Relaxed structures: MoCo2B4

Films of MoCo2B4 with (001) faces were cut to different thicknesses. Each has the bulk's composition, and bare surfaces. The in-plane lattice was held at the bulk's, and all atoms relaxed.

The (001) surface of MoCo2B4 (Immm), 6.2 Å film, relaxed in PBEsol (GPAW):
7
Lattice="3.0343 0 0 0 3.0067 0 0 0 17.5811" pbc="T T F"
Co 1.517 1.503 6.57
B 0 0 6.867
B 0 1.503 7.852
Mo 1.517 0 8.791
B 0 1.503 9.729
B 0 0 10.714
Co 1.517 1.503 11.011

The (001) surface of MoCo2B4 (Immm), 12.4 Å film, relaxed in PBEsol (GPAW):
14
Lattice="3.0343 0 0 0 3.0067 0 0 0 23.758" pbc="T T F"
Co 1.517 1.503 6.579
B 0 0 6.849
B 0 1.503 7.843
Mo 1.517 0 8.793
B 0 1.503 9.702
B 0 0 10.658
Co 1.517 1.503 11.087
Co 0 0 12.671
B 1.517 1.503 13.1
B 1.517 0 14.056
Mo 0 1.503 14.965
B 1.517 0 15.916
B 1.517 1.503 16.909
Co 0 0 17.18

The (001) surface of MoCo2B4 (Immm), 18.5 Å film, relaxed in PBEsol (GPAW):
21
Lattice="3.0343 0 0 0 3.0067 0 0 0 29.935" pbc="T T F"
Co 1.517 1.503 6.576
B 0 0 6.845
B 0 1.503 7.838
Mo 1.517 0 8.789
B 0 1.503 9.697
B 0 0 10.654
Co 1.517 1.503 11.086
Co 0 0 12.677
B 1.517 1.503 13.086
B 1.517 0 14.046
Mo 0 1.503 14.967
B 1.517 0 15.889
B 1.517 1.503 16.849
Co 0 0 17.258
Co 1.517 1.503 18.849
B 0 0 19.281
B 0 1.503 20.238
Mo 1.517 0 21.146
B 0 1.503 22.097
B 0 0 23.09
Co 1.517 1.503 23.359
